Relaxed structures: ZnIn2S4

One point defect at a time was put into ZnIn2S4: In-on-Zn antisite; In vacancy. The perfect cell has 28 atoms. Its lattice was held, and the atoms relaxed.

A neutral In-on-Zn antisite in ZnIn2S4 (Fd-3m), 28-atom cell, relaxed in LDA (VASP):
{"group": "P-4m2", "cell": {"a": 7.421, "c": 10.495}, "sites": [["In", "1c", 0.5, 0.5, 0.5], ["In", "4j", 0, 0.2401, 0.3707], ["In", "4k", 0.2471, 0.5, 0.118], ["S", "4j", 0, 0.2481, 0.6196], ["S", "4j", 0, 0.2555, 0.1257], ["S", "4k", 0.2314, 0.5, 0.3655], ["S", "4k", 0.2593, 0.5, 0.8743], ["Zn", "1a", 0, 0, 0], ["Zn", "2g", 0, 0.5, 0.7521]]}

A neutral In vacancy in ZnIn2S4 (Fd-3m), 28-atom cell, spin-polarized, relaxed in LDA (VASP):
{"group": "P2/m", "cell": {"a": 7.421, "b": 7.421, "c": 10.495, "beta": 90.0}, "sites": [["In", "1b", 0, 0.5, 0], ["In", "1c", 0, 0, 0.5], ["In", "1e", 0.5, 0.5, 0], ["In", "4o", 0.2718, 0.2459, 0.2615], ["S", "2m", 0.0201, 0, 0.2527], ["S", "2m", 0.481, 0, 0.7305], ["S", "2n", 0.0238, 0.5, 0.2482], ["S", "2n", 0.492, 0.5, 0.752], ["S", "4o", 0.2511, 0.2549, 0.0084], ["S", "4o", 0.2591, 0.2367, 0.507], ["Zn", "2m", 0.2499, 0, 0.8756], ["Zn", "2n", 0.2274, 0.5, 0.618]]}
